Relaxed structures from a DFT study of Co on Sn's site in SnO2 (P42/mnm)

They can include metastable forms and reference structures, such as a clean host or a free molecule. Learned potentials proposed many of the starting structures, and made any amorphous part.

A periodic cell (CoO48Sn23, charge -1), relaxed in r2SCAN:
72
Lattice="9.5187 0 0 0 9.5187 0 0 0 9.6027" pbc="T T T"
Co 0.002 0.001 0
O 8.629 0.888 1.507
O 0.893 8.631 1.507
O 3.829 0.914 1.601
Sn 2.331 2.33 1.575
Sn 7.18 2.339 1.582
O 0.916 3.83 1.601
O 5.697 3.824 1.594
O 3.824 5.694 1.595
O 8.604 5.689 1.601
Sn 2.341 7.179 1.581
Sn 7.189 7.188 1.575
O 5.692 8.605 1.601
Sn 0.001 0 3.146
Sn 4.76 0 3.196
O 6.233 1.441 3.195
O 1.455 1.457 3.216
O 3.299 3.297 3.177
O 8.079 3.286 3.195
Sn 0.001 4.759 3.196
Sn 4.761 4.759 3.184
O 1.441 6.234 3.194
O 6.222 6.222 3.178
O 3.288 8.078 3.194
O 8.064 8.062 3.216
O 3.853 0.937 4.8
O 8.603 0.915 4.8
Sn 2.396 2.395 4.8
Sn 7.152 2.368 4.8
O 5.688 3.832 4.8
O 0.939 3.853 4.8
O 3.832 5.686 4.8
O 8.582 5.666 4.799
Sn 7.125 7.124 4.801
Sn 2.369 7.151 4.8
O 0.918 8.603 4.799
O 5.668 8.582 4.8
Sn 4.76 0 6.404
O 6.233 1.441 6.405
O 1.456 1.456 6.383
O 3.299 3.297 6.421
O 8.08 3.286 6.405
Sn 0.001 4.76 6.403
Sn 4.76 4.76 6.416
O 1.441 6.233 6.405
O 6.222 6.222 6.422
O 3.288 8.077 6.405
O 8.065 8.062 6.383
Sn 0.001 0 6.454
O 3.829 0.913 7.998
Sn 2.331 2.33 8.024
Sn 7.18 2.34 8.018
O 0.916 3.829 7.998
O 5.697 3.824 8.005
O 3.823 5.695 8.005
O 8.604 5.689 7.999
Sn 2.34 7.18 8.018
Sn 7.189 7.188 8.024
O 5.692 8.605 7.999
O 8.629 0.889 8.093
O 0.892 8.632 8.093
Sn 4.76 0 9.601
O 1.387 1.391 9.601
O 6.183 1.475 9.601
O 3.283 3.28 9.601
O 8.047 3.335 9.601
Sn 0.001 4.759 9.601
Sn 4.76 4.759 9.601
O 1.473 6.184 9.601
O 6.237 6.238 9.601
O 3.338 8.044 9.601
O 8.133 8.127 9.601

A periodic cell (CoO48Sn23, charge -1, atomic moments summing to 2 μB), relaxed in r2SCAN:
72
Lattice="9.5187 0 0 0 9.5187 0 0 0 9.6027" pbc="T T T"
O 6.188 1.472 0.004
O 8.05 3.331 0.004
O 8.608 0.91 1.547
O 0.88 8.642 1.5
O 3.836 0.92 1.601
Sn 2.347 2.347 1.578
Sn 7.169 2.35 1.597
O 0.919 3.835 1.603
O 5.695 3.825 1.602
O 3.822 5.696 1.599
O 8.598 5.683 1.601
Sn 2.343 7.177 1.573
Sn 7.173 7.173 1.578
O 5.686 8.602 1.603
Sn 4.76 0.002 3.197
Sn 9.508 0.012 3.153
O 6.223 1.448 3.209
O 1.459 1.456 3.212
O 3.3 3.299 3.184
O 8.072 3.296 3.209
Sn -0.001 4.76 3.197
Sn 4.758 4.761 3.188
O 1.434 6.241 3.184
O 6.22 6.22 3.184
O 3.28 8.085 3.184
O 8.064 8.06 3.212
O 3.852 0.936 4.802
O 8.602 0.916 4.812
Sn 2.39 2.389 4.8
Sn 7.151 2.369 4.81
O 5.689 3.832 4.803
O 0.938 3.852 4.797
O 3.832 5.687 4.796
O 8.583 5.667 4.802
Sn 7.13 7.129 4.8
Sn 2.37 7.15 4.79
O 0.918 8.602 4.788
O 5.669 8.583 4.797
O 6.241 1.434 6.415
O 1.456 1.459 6.388
O 3.301 3.299 6.416
O 8.087 3.278 6.415
Sn 0.003 4.759 6.403
Sn 4.762 4.758 6.412
O 1.448 6.223 6.391
O 6.22 6.22 6.416
O 3.298 8.07 6.391
O 8.061 8.062 6.388
Sn 0.013 9.506 6.447
Sn 4.761 9.517 6.403
O 3.835 0.917 7.997
Sn 2.347 2.346 8.021
Sn 7.178 2.342 8.027
O 0.922 3.836 7.998
O 5.698 3.822 8.001
O 3.825 5.693 7.997
O 8.602 5.684 7.997
Sn 2.351 7.169 8.003
Sn 7.174 7.172 8.022
O 5.685 8.598 7.998
O 8.641 0.877 8.099
O 0.913 8.608 8.053
Co 0.001 0 9.601
Sn 4.76 0 9.601
O 1.428 1.428 9.601
O 3.302 3.3 9.601
Sn 0.001 4.76 9.601
Sn 4.76 4.76 9.601
O 1.471 6.188 9.596
O 6.219 6.219 9.601
O 3.333 8.047 9.595
O 8.093 8.09 9.601

A periodic cell (CoO48Sn23, charge -1, atomic moments summing to 3.9 μB), relaxed in r2SCAN:
72
Lattice="9.5187 0 0 0 9.5187 0 0 0 9.6027" pbc="T T T"
O 3.828 0.914 1.6
O 8.608 0.911 1.567
Sn 2.347 2.346 1.583
Sn 7.17 2.35 1.59
O 0.915 3.827 1.601
O 5.694 3.826 1.597
O 3.827 5.692 1.597
O 8.605 5.691 1.601
Sn 2.351 7.168 1.591
Sn 7.174 7.173 1.583
O 0.913 8.607 1.567
O 5.693 8.605 1.601
Sn 0.001 0 3.159
Sn 4.76 0 3.198
O 1.459 1.458 3.212
O 6.212 1.456 3.201
O 3.3 3.299 3.183
O 8.064 3.307 3.201
Sn 0.001 4.76 3.198
Sn 4.76 4.759 3.189
O 1.456 6.212 3.202
O 6.22 6.219 3.183
O 3.308 8.063 3.201
O 8.062 8.06 3.212
O 3.842 0.929 4.8
O 8.6 0.919 4.8
Sn 2.389 2.388 4.8
Sn 7.148 2.372 4.8
O 0.93 3.841 4.8
O 5.685 3.835 4.8
O 3.836 5.684 4.8
O 8.59 5.677 4.8
Sn 2.373 7.147 4.8
Sn 7.131 7.13 4.8
O 0.92 8.6 4.8
O 5.679 8.59 4.8
Sn 0.001 0 6.44
Sn 4.76 0 6.401
O 1.458 1.458 6.388
O 6.212 1.456 6.398
O 3.301 3.299 6.416
O 8.064 3.307 6.398
Sn 0.001 4.76 6.401
Sn 4.76 4.76 6.411
O 1.456 6.212 6.398
O 6.22 6.22 6.416
O 3.308 8.063 6.398
O 8.061 8.06 6.387
O 3.828 0.914 7.999
O 8.607 0.912 8.032
Sn 2.347 2.346 8.016
Sn 7.169 2.35 8.009
O 0.915 3.827 7.999
O 5.693 3.826 8.002
O 3.827 5.692 8.002
O 8.606 5.692 7.999
Sn 2.351 7.169 8.009
Sn 7.174 7.173 8.016
O 0.913 8.607 8.033
O 5.693 8.605 7.999
Co 0.001 0 9.601
Sn 4.76 0 9.601
O 1.417 1.416 9.601
O 6.187 1.472 9.601
O 3.295 3.293 9.601
O 8.048 3.332 9.601
Sn 0.001 4.76 9.601
Sn 4.76 4.76 9.601
O 1.473 6.187 9.601
O 6.226 6.226 9.601
O 3.333 8.046 9.601
O 8.104 8.102 9.601

A periodic cell (CoO48Sn23, charge +1, atomic moments summing to 1.9 μB), relaxed in r2SCAN:
72
Lattice="9.5187 0 0 0 9.5187 0 0 0 9.6027" pbc="T T T"
O 6.2 1.466 0
O 8.055 3.319 -0.001
O 8.657 0.862 1.436
O 0.867 8.654 1.446
O 3.816 0.909 1.594
Sn 2.349 2.349 1.598
Sn 7.15 2.37 1.577
O 0.912 3.82 1.593
O 5.685 3.835 1.59
O 3.833 5.686 1.589
O 8.609 5.702 1.594
Sn 2.367 7.153 1.578
Sn 7.171 7.171 1.597
O 5.701 8.608 1.594
O 1.444 1.448 3.202
O 6.262 1.421 3.179
O 3.296 3.296 3.184
O 8.099 3.257 3.179
Sn 0.002 4.76 3.195
Sn 4.758 4.761 3.193
O 6.223 6.224 3.184
O 1.425 6.26 3.182
O 3.261 8.094 3.182
O 8.072 8.075 3.202
Sn 0.005 9.514 3.171
Sn 4.76 9.517 3.196
O 3.858 0.941 4.799
O 8.604 0.915 4.798
Sn 2.391 2.39 4.8
Sn 7.15 2.369 4.799
O 5.691 3.829 4.798
O 0.942 3.857 4.801
O 3.83 5.689 4.801
O 8.578 5.661 4.799
Sn 2.37 7.149 4.801
Sn 7.13 7.128 4.8
O 0.916 8.604 4.802
O 5.663 8.578 4.801
Sn 4.761 0.002 6.404
Sn 9.515 0.004 6.429
O 1.449 1.443 6.398
O 6.26 1.425 6.418
O 3.298 3.295 6.416
O 8.096 3.259 6.418
Sn -0.001 4.759 6.404
Sn 4.762 4.758 6.406
O 6.225 6.223 6.416
O 1.422 6.262 6.421
O 3.258 8.097 6.421
O 8.077 8.07 6.398
O 3.819 0.91 8.006
Sn 2.35 2.348 8.002
Sn 7.154 2.366 8.022
O 0.911 3.816 8.006
O 5.687 3.833 8.011
O 3.835 5.684 8.009
O 8.608 5.699 8.006
Sn 2.371 7.149 8.022
Sn 7.172 7.17 8.003
O 5.704 8.61 8.005
O 8.654 0.865 8.153
O 0.863 8.657 8.164
Co 0.001 0.001 9.601
Sn 4.76 0 9.601
O 1.345 1.346 9.601
O 3.261 3.26 9.601
Sn 0.001 4.76 9.601
Sn 4.761 4.76 9.601
O 1.465 6.2 9.6
O 6.259 6.259 9.601
O 3.321 8.053 9.6
O 8.175 8.173 9.601

A periodic cell (CoO48Sn23, charge +3), relaxed in r2SCAN:
72
Lattice="9.5187 0 0 0 9.5187 0 0 0 9.6027" pbc="T T T"
O 3.225 3.204 0.007
O 1.424 6.253 0.027
O 1.434 0.59 0.531
O 1.037 8.937 1.318
O 8.542 0.824 1.43
O 3.846 0.936 1.606
Sn 7.125 2.38 1.581
O 0.922 3.776 1.57
O 5.674 3.829 1.582
O 3.849 5.619 1.585
O 8.586 5.673 1.582
Sn 2.478 7.084 1.571
Sn 7.132 7.128 1.597
O 5.698 8.598 1.589
Sn 2.419 2.392 1.681
O 1.394 6.305 3.13
O 8.129 8.071 3.146
Sn 9.432 0.108 3.211
O 6.255 1.431 3.195
O 1.423 1.467 3.208
O 8.108 3.242 3.177
O 3.327 3.309 3.229
Sn 4.792 4.763 3.208
Sn 9.515 4.758 3.183
O 6.228 6.235 3.193
O 3.258 8.108 3.155
Sn 4.776 9.514 3.204
O 3.839 0.927 4.801
Sn 2.373 2.373 4.791
Sn 7.126 2.403 4.81
O 0.949 3.861 4.787
O 5.712 3.875 4.808
O 3.823 5.734 4.763
O 8.583 5.667 4.788
Sn 2.344 7.173 4.78
Sn 7.169 7.156 4.781
O 5.686 8.582 4.795
O 0.909 8.655 4.769
O 8.579 0.953 4.854
O 3.349 3.354 6.31
Sn 0.02 0.008 6.432
O 6.225 1.443 6.42
O 1.461 1.482 6.437
O 8.095 3.266 6.431
Sn 0.005 4.752 6.392
Sn 4.757 4.845 6.376
O 6.225 6.244 6.384
O 1.414 6.259 6.401
O 3.243 8.099 6.415
O 8.077 8.089 6.39
Sn 4.757 9.501 6.401
Sn 2.505 2.491 7.88
O 3.78 0.914 8.013
Sn 7.104 2.402 8.011
O 0.941 3.788 8.023
O 5.632 3.836 7.98
O 3.771 5.655 8.013
O 8.611 5.677 7.994
Sn 7.155 7.136 7.963
Sn 2.327 7.171 8.011
O 5.711 8.615 8.005
O 0.772 8.624 8.121
O 8.631 0.902 8.174
Co 9.292 9.437 9.54
O 6.172 1.483 9.589
O 8.055 3.308 9.592
Sn 0.001 4.759 9.598
Sn 4.779 4.762 9.583
O 6.242 6.242 9.576
O 3.343 8.028 9.588
O 8.129 8.088 9.579
Sn 4.759 9.514 9.598

A periodic cell (CoO48Sn23, charge +3, atomic moments summing to 1.9 μB), relaxed in r2SCAN:
72
Lattice="9.5187 0 0 0 9.5187 0 0 0 9.6027" pbc="T T T"
O 8.656 0.863 1.431
O 0.865 8.655 1.431
O 3.814 0.911 1.592
Sn 2.36 2.359 1.607
Sn 7.143 2.377 1.578
O 0.913 3.815 1.592
O 5.684 3.836 1.592
O 3.837 5.682 1.591
O 8.608 5.705 1.592
Sn 2.379 7.141 1.577
Sn 7.161 7.16 1.607
O 5.705 8.607 1.592
Sn 0 0.001 3.179
Sn 4.761 0 3.197
O 1.44 1.443 3.194
O 6.261 1.421 3.178
O 3.3 3.299 3.193
O 8.099 3.259 3.178
Sn 0.001 4.759 3.197
Sn 4.761 4.759 3.198
O 6.221 6.22 3.193
O 1.423 6.259 3.176
O 3.261 8.096 3.176
O 8.077 8.079 3.194
O 3.852 0.94 4.8
O 8.601 0.919 4.802
Sn 2.382 2.381 4.799
Sn 7.149 2.37 4.801
O 5.692 3.827 4.8
O 0.941 3.852 4.8
O 3.828 5.691 4.799
O 8.579 5.667 4.8
Sn 2.372 7.148 4.799
Sn 7.139 7.138 4.8
O 0.92 8.6 4.798
O 5.668 8.579 4.8
Sn 0.002 -0.001 6.421
Sn 4.76 0 6.403
O 1.444 1.44 6.405
O 6.259 1.423 6.423
O 3.3 3.299 6.406
O 8.097 3.26 6.423
Sn 0.001 4.76 6.403
Sn 4.76 4.76 6.401
O 6.22 6.22 6.407
O 1.422 6.26 6.422
O 3.26 8.097 6.422
O 8.08 8.076 6.405
O 3.815 0.912 8.008
Sn 2.36 2.359 7.992
Sn 7.142 2.378 8.022
O 0.913 3.813 8.007
O 5.683 3.837 8.008
O 3.837 5.682 8.008
O 8.607 5.704 8.008
Sn 2.378 7.142 8.022
Sn 7.161 7.16 7.993
O 5.707 8.607 8.007
O 8.656 0.864 8.168
O 0.865 8.655 8.169
Co 0.001 0 9.601
Sn 4.76 0 9.601
O 1.345 1.345 9.601
O 6.199 1.464 9.601
O 3.262 3.261 9.601
O 8.056 3.32 9.601
Sn 0.001 4.76 9.601
Sn 4.76 4.759 9.601
O 1.464 6.199 9.601
O 6.259 6.258 9.601
O 3.321 8.055 9.601
O 8.175 8.174 9.601

A periodic cell (CoO48Sn23, charge -2, atomic moments summing to 3 μB), relaxed in r2SCAN:
72
Lattice="9.5187 0 0 0 9.5187 0 0 0 9.6027" pbc="T T T"
O 3.837 0.916 1.606
O 8.591 0.927 1.615
Sn 2.343 2.341 1.573
Sn 7.178 2.341 1.595
O 0.919 3.837 1.605
O 5.697 3.823 1.602
O 3.824 5.695 1.603
O 8.603 5.682 1.606
Sn 2.346 7.174 1.598
Sn 7.179 7.177 1.573
O 0.935 8.585 1.625
O 5.683 8.601 1.605
Sn 0.002 -0.001 3.152
Sn 4.761 -0.001 3.199
O 1.466 1.468 3.22
O 6.194 1.467 3.211
O 3.302 3.301 3.182
O 8.053 3.325 3.21
Sn 0.002 4.759 3.199
Sn 4.761 4.758 3.186
O 1.471 6.191 3.214
O 6.218 6.218 3.182
O 3.33 8.048 3.214
O 8.053 8.053 3.219
O 3.84 0.926 4.799
O 8.599 0.92 4.798
Sn 2.39 2.389 4.8
Sn 7.15 2.37 4.798
O 0.928 3.839 4.801
O 5.683 3.838 4.799
O 3.838 5.681 4.8
O 8.593 5.679 4.799
Sn 2.371 7.149 4.802
Sn 7.13 7.129 4.8
O 0.921 8.599 4.801
O 5.681 8.592 4.801
Sn 0 0.001 6.447
Sn 4.76 0.001 6.401
O 1.468 1.466 6.38
O 6.191 1.471 6.386
O 3.302 3.3 6.418
O 8.05 3.328 6.386
Sn 0 4.76 6.401
Sn 4.759 4.76 6.413
O 1.467 6.194 6.389
O 6.219 6.218 6.418
O 3.326 8.052 6.389
O 8.055 8.051 6.38
O 3.837 0.917 7.995
O 8.585 0.934 7.974
Sn 2.342 2.341 8.027
Sn 7.174 2.345 8.002
O 0.918 3.837 7.994
O 5.696 3.824 7.997
O 3.823 5.696 7.997
O 8.602 5.682 7.995
Sn 2.342 7.178 8.004
Sn 7.178 7.178 8.027
O 0.929 8.591 7.984
O 5.683 8.602 7.994
Co 0.001 0 9.601
Sn 4.76 0 9.601
O 1.449 1.449 9.601
O 6.18 1.479 9.601
O 3.312 3.311 9.601
O 8.041 3.339 9.601
Sn 0.001 4.76 9.601
Sn 4.76 4.76 9.601
O 1.479 6.18 9.601
O 6.209 6.208 9.601
O 3.34 8.04 9.601
O 8.072 8.07 9.601

A periodic cell (CoO48Sn23, charge -2, atomic moments summing to 1 μB), relaxed in r2SCAN:
72
Lattice="9.5187 0 0 0 9.5187 0 0 0 9.6027" pbc="T T T"
O 1.45 1.451 -0.001
O 6.189 1.478 0.001
O 8.05 3.339 0
O 3.842 0.926 1.602
O 8.591 0.938 1.612
Sn 2.349 2.351 1.575
Sn 7.177 2.351 1.598
O 0.924 3.844 1.604
O 5.7 3.826 1.603
O 3.824 5.704 1.602
O 8.603 5.687 1.602
Sn 2.344 7.185 1.585
Sn 7.178 7.18 1.573
O 0.914 8.614 1.567
O 5.683 8.603 1.604
Sn 0.001 0.009 3.147
Sn 4.763 0.007 3.198
O 1.471 1.464 3.215
O 6.202 1.47 3.213
O 3.305 3.305 3.183
O 8.058 3.327 3.213
Sn 0.003 4.766 3.198
Sn 4.763 4.765 3.186
O 1.46 6.215 3.2
O 6.224 6.223 3.182
O 3.313 8.068 3.2
O 8.064 8.058 3.213
O 3.845 0.932 4.801
O 8.607 0.922 4.804
Sn 2.392 2.391 4.799
Sn 7.156 2.373 4.803
O 0.932 3.843 4.796
O 5.689 3.838 4.8
O 3.84 5.688 4.797
O 8.596 5.683 4.801
Sn 7.136 7.135 4.798
Sn 2.374 7.155 4.794
O 0.922 8.605 4.793
O 5.684 8.594 4.796
Sn 4.767 0.002 6.399
O 1.465 1.468 6.384
O 6.216 1.459 6.396
O 3.305 3.304 6.415
O 8.069 3.312 6.397
Sn 0.008 4.761 6.399
Sn 4.765 4.762 6.41
O 1.472 6.199 6.383
O 6.224 6.221 6.414
O 3.327 8.058 6.384
O 8.057 8.063 6.382
Sn 0.009 9.517 6.449
O 3.845 0.924 7.993
O 8.613 0.912 8.03
Sn 2.351 2.347 8.024
Sn 7.185 2.342 8.012
O 0.926 3.84 7.995
O 5.704 3.823 7.995
O 3.828 5.699 7.994
O 8.604 5.682 7.993
Sn 2.352 7.175 7.999
Sn 7.18 7.176 8.022
O 0.935 8.586 7.985
O 5.687 8.601 7.995
Co 0.004 0.004 9.6
Sn 4.764 0.004 9.6
O 3.316 3.315 9.6
Sn 0.005 4.763 9.6
Sn 4.764 4.763 9.6
O 1.479 6.188 9.597
O 6.213 6.212 9.6
O 3.339 8.05 9.596
O 8.078 8.076 9.598

A periodic cell (CoO48Sn23, atomic moments summing to 1 μB), relaxed in r2SCAN:
72
Lattice="9.5187 0 0 0 9.5187 0 0 0 9.6027" pbc="T T T"
O 8.643 0.875 1.48
O 0.878 8.643 1.481
O 3.819 0.91 1.596
Sn 2.339 2.338 1.589
Sn 7.167 2.353 1.577
O 0.912 3.819 1.596
O 5.692 3.828 1.59
O 3.828 5.69 1.59
O 8.608 5.699 1.596
Sn 2.354 7.166 1.577
Sn 7.182 7.181 1.589
O 5.701 8.608 1.596
Sn 0.002 -0.001 3.159
Sn 4.761 0 3.194
O 6.246 1.433 3.186
O 1.451 1.452 3.212
O 3.299 3.297 3.18
O 8.088 3.273 3.186
Sn 0.001 4.759 3.194
Sn 4.76 4.759 3.186
O 1.433 6.246 3.186
O 6.222 6.222 3.181
O 3.275 8.086 3.186
O 8.069 8.068 3.212
O 3.856 0.938 4.8
O 8.602 0.916 4.8
Sn 2.395 2.394 4.8
Sn 7.15 2.37 4.8
O 5.689 3.831 4.8
O 0.94 3.856 4.8
O 3.831 5.687 4.8
O 8.58 5.663 4.8
Sn 2.371 7.149 4.799
Sn 7.126 7.125 4.8
O 0.919 8.602 4.799
O 5.665 8.58 4.8
Sn 0.001 0.001 6.441
Sn 4.76 0 6.405
O 6.246 1.433 6.414
O 1.452 1.451 6.387
O 3.299 3.297 6.419
O 8.087 3.273 6.414
Sn 0.001 4.76 6.405
Sn 4.76 4.76 6.413
O 1.433 6.246 6.413
O 6.222 6.222 6.419
O 3.275 8.085 6.413
O 8.07 8.067 6.387
O 3.82 0.91 8.004
Sn 2.339 2.337 8.011
Sn 7.167 2.353 8.023
O 0.912 3.819 8.003
O 5.691 3.829 8.009
O 3.829 5.69 8.009
O 8.608 5.699 8.004
Sn 2.353 7.166 8.023
Sn 7.183 7.181 8.011
O 5.701 8.608 8.004
O 8.643 0.876 8.118
O 0.878 8.644 8.119
Co 0.001 0 9.601
Sn 4.76 0 9.601
O 1.352 1.353 9.601
O 6.191 1.468 9.601
O 3.265 3.264 9.601
O 8.053 3.328 9.601
Sn 0.001 4.759 9.601
Sn 4.76 4.76 9.601
O 1.468 6.191 9.601
O 6.255 6.255 9.601
O 3.33 8.051 9.601
O 8.168 8.166 9.601

A periodic cell (CoO48Sn23, atomic moments summing to 2.9 μB), relaxed in r2SCAN:
72
Lattice="9.5187 0 0 0 9.5187 0 0 0 9.6027" pbc="T T T"
O 6.199 1.463 -0.001
O 8.645 0.874 1.462
O 0.872 8.648 1.455
O 3.839 0.925 1.6
Sn 2.362 2.361 1.584
Sn 7.159 2.36 1.581
O 0.926 3.838 1.6
O 5.694 3.826 1.602
O 3.827 5.692 1.602
O 8.594 5.68 1.6
Sn 2.361 7.158 1.578
Sn 7.159 7.158 1.585
O 5.682 8.594 1.6
Sn 4.761 0 3.195
Sn 9.518 0.002 3.16
O 1.449 1.449 3.199
O 6.258 1.423 3.188
O 3.3 3.299 3.191
O 8.097 3.261 3.188
Sn 0.001 4.759 3.195
Sn 4.761 4.759 3.191
O 6.221 6.22 3.192
O 1.422 6.258 3.185
O 3.262 8.097 3.185
O 8.071 8.07 3.199
O 3.856 0.94 4.8
O 8.606 0.914 4.802
Sn 2.382 2.381 4.8
Sn 7.153 2.367 4.801
O 5.692 3.828 4.801
O 0.941 3.856 4.8
O 3.829 5.691 4.799
O 8.58 5.663 4.8
Sn 7.139 7.138 4.8
Sn 2.367 7.152 4.798
O 0.915 8.605 4.798
O 5.665 8.579 4.8
Sn 4.76 0 6.405
O 1.45 1.449 6.4
O 6.259 1.422 6.415
O 3.3 3.299 6.408
O 8.098 3.26 6.415
Sn 0.001 4.76 6.404
Sn 4.76 4.76 6.409
O 6.22 6.22 6.408
O 1.424 6.257 6.412
O 3.263 8.096 6.411
O 8.072 8.069 6.4
Sn 0.003 9.517 6.44
O 3.839 0.924 7.999
Sn 2.362 2.361 8.015
Sn 7.159 2.361 8.022
O 0.926 3.839 7.999
O 5.694 3.826 7.998
O 3.827 5.693 7.998
O 8.595 5.68 7.999
Sn 2.361 7.159 8.019
Sn 7.159 7.158 8.015
O 5.681 8.594 7.999
O 8.649 0.871 8.144
O 0.876 8.644 8.138
Co 0.001 0 9.601
Sn 4.76 0 9.601
O 1.439 1.439 9.601
O 3.305 3.304 9.601
O 8.057 3.321 9.602
Sn 0.001 4.76 9.601
Sn 4.76 4.76 9.602
O 1.464 6.198 9.601
O 6.215 6.215 9.601
O 3.322 8.056 9.601
O 8.081 8.08 9.601

A periodic cell (CoO48Sn23, charge +2, atomic moments summing to 2.7 μB), relaxed in r2SCAN:
72
Lattice="9.5187 0 0 0 9.5187 0 0 0 9.6027" pbc="T T T"
O 8.656 0.864 1.432
O 0.865 8.655 1.434
O 3.817 0.913 1.593
Sn 2.36 2.36 1.606
Sn 7.143 2.377 1.579
O 0.915 3.818 1.592
O 5.684 3.836 1.591
O 3.837 5.682 1.591
O 8.606 5.702 1.593
Sn 2.379 7.141 1.578
Sn 7.16 7.16 1.606
O 5.702 8.605 1.592
Sn 0 0.001 3.178
Sn 4.761 0 3.197
O 1.441 1.444 3.195
O 6.262 1.42 3.177
O 3.3 3.298 3.191
O 8.1 3.257 3.177
Sn 0.001 4.759 3.197
Sn 4.761 4.759 3.198
O 6.221 6.22 3.192
O 1.422 6.261 3.177
O 3.26 8.097 3.177
O 8.076 8.079 3.195
O 3.853 0.941 4.799
O 8.601 0.918 4.801
Sn 2.386 2.385 4.8
Sn 7.149 2.37 4.8
O 5.693 3.827 4.801
O 0.942 3.853 4.8
O 3.828 5.692 4.799
O 8.579 5.666 4.799
Sn 2.371 7.148 4.8
Sn 7.135 7.134 4.8
O 0.919 8.601 4.798
O 5.667 8.578 4.8
Sn 0.002 0 6.421
Sn 4.76 0 6.402
O 1.444 1.44 6.405
O 6.261 1.422 6.423
O 3.3 3.299 6.408
O 8.098 3.258 6.423
Sn 0.001 4.76 6.402
Sn 4.76 4.76 6.402
O 6.221 6.221 6.409
O 1.421 6.261 6.422
O 3.259 8.099 6.422
O 8.08 8.075 6.405
O 3.819 0.914 8.007
Sn 2.361 2.359 7.993
Sn 7.142 2.378 8.021
O 0.915 3.817 8.007
O 5.684 3.836 8.009
O 3.837 5.683 8.009
O 8.605 5.701 8.007
Sn 2.378 7.141 8.02
Sn 7.161 7.159 7.994
O 5.703 8.605 8.007
O 8.655 0.864 8.165
O 0.865 8.655 8.167
Co 0.001 0 9.601
Sn 4.76 0 9.601
O 1.35 1.349 9.601
O 6.202 1.462 9.601
O 3.263 3.261 9.601
O 8.057 3.318 9.601
Sn 0.001 4.76 9.601
Sn 4.76 4.759 9.601
O 1.463 6.201 9.601
O 6.258 6.257 9.601
O 3.319 8.056 9.601
O 8.171 8.169 9.601

A periodic cell (CoO48Sn23, charge +2, atomic moments summing to 4.6 μB), relaxed in r2SCAN:
72
Lattice="9.5187 0 0 0 9.5187 0 0 0 9.6027" pbc="T T T"
O 6.201 1.462 0
O 8.058 3.319 0
O 8.65 0.869 1.436
O 0.865 8.654 1.43
O 3.83 0.925 1.594
Sn 2.385 2.384 1.605
Sn 7.146 2.373 1.58
O 0.926 3.83 1.595
O 5.688 3.832 1.605
O 3.832 5.688 1.603
O 8.595 5.689 1.594
Sn 2.372 7.148 1.578
Sn 7.136 7.135 1.606
O 5.69 8.594 1.595
Sn 0.002 -0.001 3.168
Sn 4.759 -0.001 3.194
O 1.446 1.446 3.187
O 6.263 1.418 3.183
O 3.304 3.303 3.207
O 8.101 3.257 3.183
Sn 0.002 4.761 3.194
Sn 4.759 4.761 3.201
O 6.217 6.216 3.207
O 1.419 6.262 3.18
O 3.258 8.101 3.18
O 8.074 8.073 3.188
O 3.851 0.937 4.8
O 8.606 0.914 4.799
Sn 2.373 2.372 4.799
Sn 7.154 2.366 4.803
O 5.695 3.825 4.799
O 0.938 3.85 4.8
O 3.825 5.694 4.801
O 8.583 5.668 4.8
Sn 7.148 7.147 4.8
Sn 2.366 7.153 4.796
O 0.915 8.605 4.8
O 5.669 8.582 4.8
Sn 0 0.001 6.432
Sn 4.761 0.001 6.406
O 1.446 1.446 6.412
O 6.263 1.418 6.42
O 3.304 3.302 6.392
O 8.102 3.257 6.42
Sn 0 4.758 6.405
Sn 4.761 4.758 6.399
O 6.217 6.216 6.393
O 1.419 6.262 6.417
O 3.258 8.1 6.417
O 8.074 8.073 6.412
O 3.83 0.925 8.005
Sn 2.385 2.384 7.994
Sn 7.149 2.371 8.021
O 0.926 3.83 8.005
O 5.689 3.831 7.997
O 3.833 5.687 7.995
O 8.595 5.689 8.005
Sn 2.374 7.145 8.02
Sn 7.136 7.135 7.994
O 5.69 8.594 8.006
O 8.655 0.864 8.169
O 0.87 8.649 8.164
Co 0.001 0 9.601
Sn 4.76 0 9.601
O 1.433 1.432 9.601
O 3.301 3.3 9.601
Sn 0.001 4.759 9.601
Sn 4.76 4.76 9.601
O 1.463 6.2 9.6
O 6.219 6.219 9.601
O 3.32 8.057 9.6
O 8.088 8.087 9.601
